Relaxed structures: Pt5PdTe12

One point defect at a time was put into Pt5PdTe12: Te vacancy (site 3 of 4); Pt vacancy (site 2 of 3). The perfect cell has 36 atoms. Its lattice was held, and the atoms relaxed.

Pt5PdTe12 (C2/m), relaxed in r2SCAN+D3(BJ):
{"group": "C2/m", "cell": {"a": 6.917, "b": 11.985, "c": 11.554, "beta": 101.45}, "sites": [["Pd", "2a", 0, 0, 0], ["Pt", "2d", 0, 0.5, 0.5], ["Pt", "4g", 0, 0.3334, 0], ["Pt", "4h", 0, 0.1666, 0.5], ["Te", "4i", 0.1271, 0, 0.3787], ["Te", "4i", 0.2055, 0.5, 0.1231], ["Te", "8j", 0.1259, 0.333, 0.3776], ["Te", "8j", 0.2082, 0.1677, 0.1232]]}

A neutral Te vacancy (site 3 of 4) in Pt5PdTe12 (C2/m), 36-atom cell, relaxed in r2SCAN+D3(BJ):
35
Lattice="6.9175 0 -0.0059 0 -11.9848 0 -1.1752 5.9924 -11.3235" pbc="T T T"
Te 3.433 -5.995 -9.95
Te 3.44 -2.003 -9.961
Te -0.022 0.004 -9.953
Te -0.005 -3.975 -9.945
Te 3.454 2.03 -9.94
Te -0.022 3.99 -9.93
Te 5.747 -2.006 -7.07
Te 5.767 -6.044 -7.001
Te 2.271 -4.056 -7.02
Te 2.282 0.049 -7.018
Te 5.765 2.044 -7.015
Pt 4.601 -4.003 -5.661
Pt 1.125 -2.003 -5.661
Pt 4.604 -0.001 -5.663
Pt 4.642 -7.993 -5.618
Pt 1.117 -5.987 -5.596
Pt 1.121 1.978 -5.604
Te 0.1 -8.002 -4.266
Te 3.433 -6.034 -4.338
Te 3.432 -2.004 -4.298
Te -0.049 -0.054 -4.255
Te 3.434 2.032 -4.335
Te -0.056 -3.939 -4.233
Te 5.767 -2.012 -1.452
Te 5.768 -9.99 -1.392
Te 2.288 -7.995 -1.443
Te 5.773 -5.979 -1.394
Te 2.307 -3.97 -1.392
Te 2.31 -0.005 -1.391
Pt 3.464 -9.991 -0.025
Pt 0.005 -7.985 -0.017
Pd 3.466 -5.977 -0.018
Pt 0.005 -3.988 -0.008
Pt 3.453 -1.989 -0.011
Pd 0.002 -0.001 -0.001

A neutral Te vacancy (site 3 of 4) in Pt5PdTe12 (C2/m), 36-atom cell, relaxed in rVV10:
35
Lattice="7.0685 0 -0.0073 0 -12.248 0 -1.1987 6.124 -11.4131" pbc="T T T"
Pd -1.198 -6.126 -11.405
Pt -1.196 2.047 -11.411
Pt 2.325 4.09 -11.403
Te 3.511 -6.127 -9.998
Te -0.001 -4.062 -10.001
Te 3.52 -2.048 -10.018
Te -0.017 0.001 -10.008
Te 3.531 2.073 -9.988
Te -0.029 4.076 -9.975
Te 5.872 -2.049 -7.152
Te 5.894 -6.176 -7.089
Te 2.321 -4.142 -7.105
Te 2.334 0.05 -7.102
Te 5.892 2.09 -7.101
Pt 4.744 -8.168 -5.678
Pt 1.145 -6.119 -5.658
Pt 4.701 -4.091 -5.715
Pt 1.15 -2.046 -5.713
Pt 4.704 0.001 -5.717
Pt 1.149 2.022 -5.663
Te 3.508 -6.171 -4.369
Te 3.51 2.083 -4.367
Te 0.119 -8.177 -4.296
Te -0.06 -4.024 -4.252
Te 3.505 -2.048 -4.316
Te -0.055 -0.057 -4.273
Te 2.343 -8.17 -1.467
Te 5.888 -2.056 -1.47
Te 5.894 -10.21 -1.42
Te 5.899 -6.109 -1.421
Te 2.357 -4.055 -1.411
Te 2.361 -0.01 -1.411
Pt 3.542 -10.214 -0.021
Pt 0.007 -8.161 -0.015
Pd 3.544 -6.107 -0.013

A neutral Pt vacancy (site 2 of 3) in Pt5PdTe12 (C2/m), 36-atom cell, relaxed in r2SCAN+D3(BJ):
35
Lattice="6.9175 0 -0.0059 0 -11.9848 0 -1.1752 5.9924 -11.3235" pbc="T T T"
Pt 2.27 -4.011 -11.317
Pt 5.729 -1.986 -11.32
Pd 2.27 0.021 -11.317
Pt 5.729 2.034 -11.32
Pd 5.729 5.984 -11.32
Te -0.011 4.005 -9.951
Te 3.462 -5.938 -9.861
Te -0.028 -4.001 -9.94
Te 3.422 -1.999 -9.937
Te -0.037 0.037 -9.943
Te 3.471 1.953 -9.851
Te 2.29 -7.992 -7.051
Te 5.725 -5.993 -7.058
Te 5.724 1.995 -7.068
Te 2.286 -4.009 -7.05
Te 5.742 -2.001 -7.013
Te 2.289 0.009 -7.043
Pt 4.582 -7.992 -5.665
Pt 1.128 -5.993 -5.659
Pt 4.588 0 -5.652
Pt 1.129 1.993 -5.661
Pt 4.587 -3.999 -5.65
Pt 1.134 -2 -5.646
Te -0.025 -7.994 -4.297
Te 3.427 -5.983 -4.267
Te 3.426 -2 -4.259
Te -0.009 0 -4.252
Te 3.43 1.983 -4.261
Te -0.007 -3.998 -4.242
Te 2.245 -4.04 -1.459
Te 5.745 -9.994 -1.371
Te 2.294 -7.991 -1.373
Te 5.753 -5.956 -1.367
Te 5.728 -1.987 -1.359
Te 2.254 0.055 -1.449

A neutral Pt vacancy (site 2 of 3) in Pt5PdTe12 (C2/m), 36-atom cell, relaxed in rVV10:
35
Lattice="7.0685 0 -0.0073 0 -12.248 0 -1.1987 6.124 -11.4131" pbc="T T T"
Pt 2.322 -4.103 -11.407
Pt 5.856 -2.035 -11.411
Pd 2.322 0.021 -11.407
Pt 5.856 2.075 -11.411
Pd 5.856 6.104 -11.411
Te 3.517 -6.108 -9.951
Te -0.028 -4.094 -9.997
Te 3.501 -2.047 -9.995
Te -0.038 0.031 -9.999
Te -0.046 4.084 -9.968
Te 3.523 2.037 -9.949
Te 2.345 -8.165 -7.134
Te 5.847 -6.12 -7.136
Te 2.336 -4.093 -7.126
Te 5.868 -2.041 -7.086
Te 2.342 0.015 -7.12
Te 5.846 2.042 -7.144
Pt 4.682 -8.164 -5.71
Pt 1.153 -6.121 -5.709
Pt 4.688 -4.083 -5.691
Pt 1.161 -2.04 -5.691
Pt 4.69 0.003 -5.692
Pt 1.155 2.041 -5.71
Te -0.025 -8.165 -4.315
Te 3.502 -6.109 -4.281
Te -0.003 -4.082 -4.257
Te 3.498 -2.041 -4.267
Te -0.004 0.004 -4.265
Te 3.507 2.031 -4.275
Te 2.32 -4.087 -1.452
Te 2.326 0.016 -1.45
Te 5.871 -10.218 -1.404
Te 2.342 -8.171 -1.406
Te 5.881 -6.093 -1.402
Te 5.889 -2.04 -1.433
